Li2CdGeS3Te (Cm)

Li2CdGeS3Te was built from Cu2CdGeS3Te (Cm) by replacing Cu by Li.

HSE06: hybrid DFT (VASP), gave the structure
G0W0@HSE06: many-body GW (VASP), at the HSE06 geometry
r2SCAN: meta-GGA DFT (VASP), relaxed for itself

Computing times, on virtual CPUs of a shared Intel Xeon server
Method | k-points | One run
HSE06 (VASP) | 3×3×3 | 5.4 min on 16 CPUs
r2SCAN (VASP) | 8×8×8 | 7 min on 16 CPUs
G0W0@HSE06 (VASP) | 2×2×2 | 17 min on 16 CPUs
evGW0@r2SCAN (VASP) | 2×2×2 | 24 min on 16 CPUs
One run is the wall time to compute the 8-atom cell from scratch, at fixed geometry with those k-points, plus any analysis of its bands, orbitals and charges, which differs between methods. Semilocal runs correct the energies, forces and stresses of HSE06 (VASP) for a coarse k-mesh, and a single run's time leaves them out.

The G0W0@HSE06 gap is rough, as its basis and k-mesh aren't fully converged. Spin-orbit coupling is left out of the properties listed below, though the crystal holds Te. The formation energy's elemental references include the S8 molecule. The HSE06 k-mesh is coarse, which can put its gap about 0.05 eV off.

Property | HSE06 | G0W0@HSE06 | r2SCAN
Band gap (eV) | 2.37 | 3.07 | 1.79
Formation energy (eV/atom) | −0.841 | n/a | −0.891
Volume per atom (Å³) | 23.35 | n/a | 23.31

In HSE06 the gap is indirect. The self-consistent evGW0@r2SCAN in the program VASP gives a band gap of 3.02 eV.

At 0 K, the machine-learned potential MACE-MPA-0 finds no imaginary vibration in a supercell of 64 atoms.

The crystal is monoclinic (Cm). Its primitive cell in POSCAR format:
Li2CdGeS3Te
1.0
4.0996 -3.9916 0.0059
4.0996 3.9916 0.0059
-3.95 0 5.7008
S Li Ge Cd Te
3 2 1 1 1
Direct
0.867 0.867 0.7033
0.0805 0.6375 0.2254
0.6375 0.0805 0.2254
0.7849 0.2213 0.0017
0.2213 0.7849 0.0017
0.967 0.967 0.4654
0.4893 0.4893 0.4645
0.345 0.345 0.7471

Li has 3 S at 2.43 to 2.45 and 1 Te at 2.69 Å; Cd has 3 S at 2.55 to 2.61 and 1 Te at 2.81 Å; Ge has 3 S at 2.22 to 2.24 and 1 Te at 2.56 Å.